Relaxed structures: BaRh2Zn

Films of BaRh2Zn with (11-20) faces were cut to different thicknesses. Each has the bulk's composition, and bare surfaces. The in-plane lattice was held at the bulk's, and all atoms relaxed.

BaRh2Zn (R3m), relaxed in r2SCAN+SOC:
{"group": "R3m", "cell": {"a": 4.404, "c": 16.606}, "sites": [["Ba", "3a", 0, 0, 0.9983], ["Rh", "3a", 0, 0, 0.4942], ["Rh", "3a", 0, 0, 0.8157], ["Zn", "3a", 0, 0, 0.1837]]}

The (11-20) surface of BaRh2Zn (R3m), 4.4 Å film, relaxed in r2SCAN:
8
Lattice="7.515 -0.0356 0 -2.3319 5.627 0 0 0 15.1867" pbc="T T F"
Zn 4.913 0.744 6.322
Ba 2.4 2.806 6.542
Rh -0.979 2.776 6.696
Rh 0.176 4.966 6.695
Rh 5.099 2.134 8.492
Rh 1.613 5.572 8.491
Ba 7.323 -0.025 8.645
Zn -0.01 3.575 8.865

The (11-20) surface of BaRh2Zn (R3m), 4.4 Å film, relaxed in PBEsol:
8
Lattice="7.4285 -0.0003 0 -2.279 5.5554 0 0 0 15.1867" pbc="T T F"
Zn 4.855 0.761 6.34
Ba 2.392 2.727 6.581
Rh 0.33 4.848 6.614
Rh -1.09 2.865 6.653
Rh 3.764 0.087 8.534
Rh 5.184 2.07 8.572
Ba 4.967 5.504 8.606
Zn 0.001 3.538 8.846

The (11-20) surface of BaRh2Zn (R3m), 4.4 Å film, relaxed in r2SCAN+SOC:
8
Lattice="7.5164 -0.0341 0 -2.3312 5.6278 0 0 0 15.1867" pbc="T T F"
Zn 4.914 0.745 6.325
Ba 2.402 2.806 6.542
Rh -0.983 2.779 6.693
Rh 0.181 4.966 6.69
Rh 5.105 2.135 8.497
Rh 1.609 5.576 8.494
Ba 7.326 -0.025 8.645
Zn -0.01 3.576 8.862

The (11-20) surface of BaRh2Zn (R3m), 6.6 Å film, relaxed in r2SCAN:
12
Lattice="7.515 -0.0356 0 -2.3319 5.627 0 0 0 17.3734" pbc="T T F"
Ba 2.302 2.645 6.181
Zn 4.884 0.724 6.504
Rh 0.464 4.861 6.584
Rh -1.09 2.814 6.662
Rh 3.508 0.43 8.687
Rh 5.184 2.164 8.687
Zn 0.104 3.575 8.687
Ba 5.129 5.582 8.687
Rh -1.09 2.814 10.711
Rh 0.464 4.861 10.789
Zn 4.884 0.724 10.869
Ba 2.302 2.645 11.193

The (11-20) surface of BaRh2Zn (R3m), 6.6 Å film, relaxed in PBEsol:
12
Lattice="7.4285 -0.0003 0 -2.279 5.5554 0 0 0 17.3734" pbc="T T F"
Ba 2.249 2.574 6.191
Zn 4.855 0.736 6.516
Rh 0.492 4.824 6.599
Rh -1.062 2.8 6.669
Rh 3.433 0.489 8.687
Rh 5.137 2.182 8.687
Zn 0.156 3.526 8.687
Ba 5.098 5.536 8.687
Rh -1.062 2.8 10.704
Rh 0.492 4.824 10.774
Zn 4.855 0.736 10.857
Ba 2.249 2.574 11.182

The (11-20) surface of BaRh2Zn (R3m), 6.6 Å film, relaxed in r2SCAN+SOC:
12
Lattice="7.5164 -0.0341 0 -2.3312 5.6278 0 0 0 17.3734" pbc="T T F"
Ba 2.312 2.65 6.189
Zn 4.887 0.725 6.5
Rh 0.463 4.864 6.585
Rh -1.1 2.823 6.659
Rh 3.518 0.416 8.687
Rh 5.185 2.162 8.687
Zn 0.098 3.571 8.687
Ba 5.132 5.583 8.687
Rh -1.1 2.823 10.714
Rh 0.463 4.864 10.789
Zn 4.887 0.725 10.873
Ba 2.312 2.65 11.184

The (11-20) surface of BaRh2Zn (R3m), 8.7 Å film, relaxed in r2SCAN:
16
Lattice="7.515 -0.0356 0 -2.3319 5.627 0 0 0 19.56" pbc="T T F"
Ba 2.368 2.737 6.308
Zn 4.847 0.746 6.474
Rh -1.117 2.83 6.624
Rh 0.405 4.873 6.553
Ba 5.147 5.569 8.513
Rh 3.649 0.164 8.689
Rh 5.25 2.077 8.682
Zn -0.014 3.553 8.726
Zn 4.91 0.722 10.834
Rh 6.241 2.959 10.871
Rh 0.327 4.908 10.878
Ba 2.556 2.774 11.047
Rh 3.807 -0.002 12.936
Rh 5.328 2.042 13.007
Zn -0.077 3.577 13.086
Ba 4.96 5.533 13.252

The (11-20) surface of BaRh2Zn (R3m), 8.7 Å film, relaxed in PBEsol:
16
Lattice="7.4285 -0.0003 0 -2.279 5.5554 0 0 0 19.56" pbc="T T F"
Ba 2.369 2.696 6.382
Zn 4.814 0.733 6.491
Rh -1.071 2.775 6.642
Rh 0.421 4.814 6.575
Ba 5.122 5.544 8.518
Rh 3.556 0.225 8.696
Rh 5.18 2.104 8.683
Zn 0.013 3.509 8.746
Zn 4.866 0.731 10.814
Rh 6.131 3.002 10.864
Rh 0.326 4.882 10.877
Ba 2.547 2.767 11.042
Rh 1.504 5.552 12.918
Rh 5.275 2.036 12.985
Zn -0.04 3.511 13.069
Ba 4.944 5.474 13.178

The (11-20) surface of BaRh2Zn (R3m), 8.7 Å film, relaxed in r2SCAN+SOC:
16
Lattice="7.5164 -0.0341 0 -2.3312 5.6278 0 0 0 19.56" pbc="T T F"
Ba 2.373 2.74 6.31
Zn 4.848 0.746 6.473
Rh -1.122 2.833 6.623
Rh 0.405 4.875 6.554
Ba 5.15 5.572 8.512
Rh 3.652 0.162 8.689
Rh 5.25 2.078 8.683
Zn -0.013 3.552 8.725
Zn 4.911 0.721 10.835
Rh 6.244 2.959 10.871
Rh 0.326 4.909 10.877
Ba 2.558 2.775 11.048
Rh 3.802 0.002 12.937
Rh 5.328 2.044 13.006
Zn -0.076 3.577 13.087
Ba 4.966 5.537 13.25

The (11-20) surface of BaRh2Zn (R3m), 10.9 Å film, relaxed in r2SCAN:
20
Lattice="7.515 -0.0356 0 -2.3319 5.627 0 0 0 21.7467" pbc="T T F"
Ba 2.373 2.782 6.294
Zn 4.833 0.771 6.429
Rh -1.204 2.907 6.608
Rh 0.382 4.89 6.56
Ba 5.136 5.569 8.508
Rh 3.742 0.061 8.665
Rh 5.243 2.053 8.661
Zn -0.051 3.538 8.73
Zn 4.907 0.698 10.873
Ba 2.619 2.771 10.873
Rh 6.227 2.883 10.873
Rh 0.436 4.859 10.873
Zn -0.051 3.538 13.016
Rh 3.742 0.061 13.081
Rh 5.243 2.053 13.086
Ba 5.136 5.569 13.239
Rh -1.204 2.907 15.139
Rh 0.382 4.89 15.186
Zn 4.833 0.771 15.318
Ba 2.373 2.782 15.453

The (11-20) surface of BaRh2Zn (R3m), 10.9 Å film, relaxed in PBEsol:
20
Lattice="7.4285 -0.0003 0 -2.279 5.5554 0 0 0 21.7467" pbc="T T F"
Zn 4.816 0.746 6.446
Ba 2.382 2.728 6.396
Rh -1.152 2.845 6.634
Rh 0.404 4.828 6.585
Ba 5.11 5.542 8.541
Rh 3.671 0.106 8.681
Rh 5.167 2.075 8.67
Zn -0.028 3.491 8.754
Zn 4.856 0.72 10.873
Ba 2.599 2.778 10.873
Rh 6.108 2.936 10.873
Rh 0.42 4.842 10.873
Zn -0.028 3.491 12.992
Rh 3.671 0.106 13.066
Rh 5.167 2.075 13.077
Ba 5.11 5.542 13.206
Rh -1.152 2.845 15.113
Rh 0.404 4.828 15.162
Zn 4.816 0.746 15.301
Ba 2.382 2.728 15.35

The (11-20) surface of BaRh2Zn (R3m), 10.9 Å film, relaxed in r2SCAN+SOC:
20
Lattice="7.5164 -0.0341 0 -2.3312 5.6278 0 0 0 21.7467" pbc="T T F"
Ba 2.375 2.781 6.295
Zn 4.835 0.769 6.43
Rh -1.196 2.899 6.61
Rh 0.381 4.892 6.561
Ba 5.14 5.573 8.507
Rh 3.739 0.068 8.666
Rh 5.241 2.056 8.662
Zn -0.048 3.538 8.731
Zn 4.907 0.7 10.873
Ba 2.619 2.774 10.873
Rh 6.227 2.887 10.873
Rh 0.433 4.863 10.873
Zn -0.048 3.538 13.016
Rh 3.739 0.068 13.081
Rh 5.241 2.056 13.084
Ba 5.14 5.573 13.24
Rh -1.196 2.899 15.137
Rh 0.381 4.892 15.186
Zn 4.835 0.769 15.317
Ba 2.375 2.781 15.451
